Relaxed structures: In2Ga5Sb7

In In2Ga5Sb7, one Ga atom in 10 (site 2 of 3) was replaced by B, Al or Hg. All runs used one cell of 28 atoms, in which the atoms and the lattice relaxed.

B substituting for Ga (site 2 of 3) in In2Ga5Sb7 (I-4m2), 1 in 10, relaxed in r2SCAN:
28
Lattice="-4.3752 -4.375 0 4.3754 -4.3752 0 2.1877 -2.1876 21.6987" pbc="T T T"
Sb -2.18 -4.364 1.482
Sb 2.181 -4.387 1.482
In 2.188 -6.563 3.233
In 2.188 -2.188 3.209
Sb -0.006 -6.589 4.961
Sb 0.006 -2.161 4.961
Ga 0 -4.375 6.413
Ga 4.375 -4.375 6.526
Sb -2.132 -4.374 7.991
Sb 2.132 -4.377 7.991
Ga 2.188 -6.563 9.511
Ga 2.188 -2.188 9.508
Sb 0 -6.769 11.026
Sb 4.376 -6.357 11.026
Ga 0 -4.375 12.34
B 4.375 -4.375 12.338
Sb 1.98 -8.75 13.651
Sb 2.396 -4.375 13.651
Ga 2.188 -6.563 15.169
Ga 2.188 -2.188 15.17
Sb 4.375 -6.631 16.679
Sb 0.001 -6.494 16.679
In 4.375 -4.375 18.343
In 0 -4.375 18.492
Sb 2.149 -8.754 20.155
Sb 2.227 -4.372 20.155
Ga 2.188 -6.563 21.661
Ga 2.188 -2.188 21.676

B substituting for Ga (site 2 of 3) in In2Ga5Sb7 (I-4m2), 1 in 10, relaxed in PBEsol:
28
Lattice="-4.3629 -4.3601 0 4.3619 -4.3591 0 2.181 -2.1795 21.5735" pbc="T T T"
Sb 2.172 -4.376 1.473
Sb -2.173 -4.343 1.473
In 2.18 -6.539 3.224
In 2.181 -2.18 3.186
Sb -0.011 -6.572 4.934
Sb 0.01 -2.147 4.934
Ga -0.001 -4.36 6.37
Ga 4.362 -4.359 6.504
Sb -2.12 -4.357 7.951
Sb 2.119 -4.362 7.951
Ga 2.18 -6.539 9.467
Ga 2.181 -2.18 9.462
Sb -0.002 -6.755 10.973
Sb 4.363 -6.323 10.973
Ga -0.001 -4.36 12.269
B 4.362 -4.359 12.268
Sb 1.962 -8.719 13.562
Sb 2.399 -4.359 13.562
Ga 2.18 -6.539 15.074
Ga 2.181 -2.18 15.076
Sb 4.361 -6.619 16.576
Sb 0 -6.459 16.576
In 4.362 -4.359 18.215
In -0.001 -4.36 18.397
Sb 2.13 -8.724 20.033
Sb 2.231 -4.354 20.033
Ga 2.18 -6.539 21.531
Ga 2.181 -2.18 21.551

Al substituting for Ga (site 2 of 3) in In2Ga5Sb7 (I-4m2), 1 in 10, relaxed in r2SCAN:
28
Lattice="-4.4237 -4.4239 0 4.4237 -4.4239 0 2.2118 -2.212 21.9223" pbc="T T T"
Ga 0 -4.424 0.002
Ga 0 0 0.001
Sb -2.212 -4.425 1.5
Sb 2.212 -4.423 1.5
In 2.212 -6.636 3.219
In 2.212 -2.212 3.222
Sb 0.001 -6.635 4.942
Sb -0.001 -2.213 4.942
Ga 0 -4.424 6.44
Ga 4.424 -4.424 6.435
Sb -2.215 -4.424 7.944
Sb 2.215 -4.424 7.944
Ga 2.212 -6.636 9.447
Ga 2.212 -2.212 9.447
Sb 0 -6.628 10.955
Sb 0 -2.22 10.955
Ga 0 -4.424 12.467
Al 4.424 -4.424 12.467
Sb 2.22 -8.848 13.979
Sb 2.204 -4.424 13.979
Ga 2.212 -6.636 15.488
Ga 2.212 -2.212 15.488
Sb 0 -6.641 16.984
Sb 4.424 -6.631 16.984
In 0 -4.424 18.7
In 4.424 -4.424 18.71
Sb 2.214 -8.848 20.425
Sb 2.209 -4.424 20.425

Al substituting for Ga (site 2 of 3) in In2Ga5Sb7 (I-4m2), 1 in 10, relaxed in PBEsol:
28
Lattice="-4.4106 -4.4115 0 4.4105 -4.4114 0 2.2053 -2.2057 21.8167" pbc="T T T"
Ga 0 -4.411 0.002
Ga 0 0 0.001
Sb -2.206 -4.412 1.493
Sb 2.206 -4.411 1.493
In 2.205 -6.617 3.203
In 2.205 -2.206 3.205
Sb 0 -6.616 4.916
Sb -0.001 -2.207 4.916
Ga 0 -4.411 6.408
Ga 4.411 -4.411 6.4
Sb -2.209 -4.412 7.904
Sb 2.209 -4.411 7.904
Ga 2.205 -6.617 9.401
Ga 2.205 -2.206 9.401
Sb 0 -6.607 10.901
Sb 0 -2.216 10.901
Ga 0 -4.411 12.408
Al 4.411 -4.411 12.408
Sb 2.215 -8.823 13.915
Sb 2.195 -4.411 13.915
Ga 2.205 -6.617 15.416
Ga 2.205 -2.206 15.416
Sb 0 -6.622 16.905
Sb 4.411 -6.612 16.905
In 0 -4.411 18.61
In 4.411 -4.411 18.621
Sb 2.208 -8.823 20.327
Sb 2.202 -4.412 20.327

Hg substituting for Ga (site 2 of 3) in In2Ga5Sb7 (I-4m2), 1 in 10, spin-polarized, relaxed in r2SCAN:
28
Lattice="-4.42 -4.4178 0 4.419 -4.4168 0 2.2095 -2.2084 22.169" pbc="T T T"
Ga 0 -4.417 0.02
Ga 4.419 -4.417 0.013
Sb -2.214 -4.422 1.518
Sb 2.213 -4.413 1.518
In 2.209 -6.626 3.24
In 2.209 -2.208 3.248
Sb 0.001 -6.614 4.966
Sb -0.002 -2.221 4.966
Ga 4.419 -4.417 6.441
Ga 0 -4.417 6.497
Sb -2.238 -4.418 7.976
Sb 2.237 -4.417 7.976
Ga 2.209 -6.626 9.5
Ga 2.209 -2.208 9.501
Sb -0.001 -6.558 11
Sb 0 -2.277 11
Ga -0.001 -4.417 12.61
Hg 4.419 -4.417 12.607
Sb 2.275 -8.834 14.212
Sb 2.143 -4.417 14.212
Ga 2.209 -6.626 15.717
Ga 2.209 -2.208 15.716
Sb -0.001 -6.658 17.231
Sb 4.419 -6.593 17.231
In 0 -4.417 18.922
In 4.419 -4.417 18.989
Sb 2.225 -8.833 20.685
Sb 2.193 -4.419 20.685

Hg substituting for Ga (site 2 of 3) in In2Ga5Sb7 (I-4m2), 1 in 10, spin-polarized, relaxed in PBEsol:
28
Lattice="-4.4025 -4.3979 0 4.4023 -4.3977 0 2.2012 -2.1988 22.05" pbc="T T T"
Ga 0 -4.398 0.02
Ga 4.402 -4.398 0.012
Sb -2.205 -4.404 1.51
Sb 2.205 -4.391 1.51
In 2.201 -6.597 3.219
In 2.201 -2.199 3.233
Sb 0.004 -6.583 4.938
Sb -0.004 -2.212 4.938
Ga 4.402 -4.398 6.405
Ga 0 -4.398 6.464
Sb -2.229 -4.399 7.935
Sb 2.229 -4.397 7.935
Ga 2.201 -6.597 9.452
Ga 2.201 -2.199 9.454
Sb 0 -6.535 10.947
Sb 0 -2.261 10.947
Ga 0 -4.398 12.545
Hg 4.402 -4.398 12.541
Sb 2.261 -8.795 14.129
Sb 2.141 -4.398 14.129
Ga 2.201 -6.597 15.631
Ga 2.201 -2.199 15.63
Sb -0.001 -6.631 17.138
Sb 4.403 -6.562 17.138
In 0 -4.398 18.815
In 4.402 -4.398 18.892
Sb 2.221 -8.794 20.571
Sb 2.181 -4.4 20.571
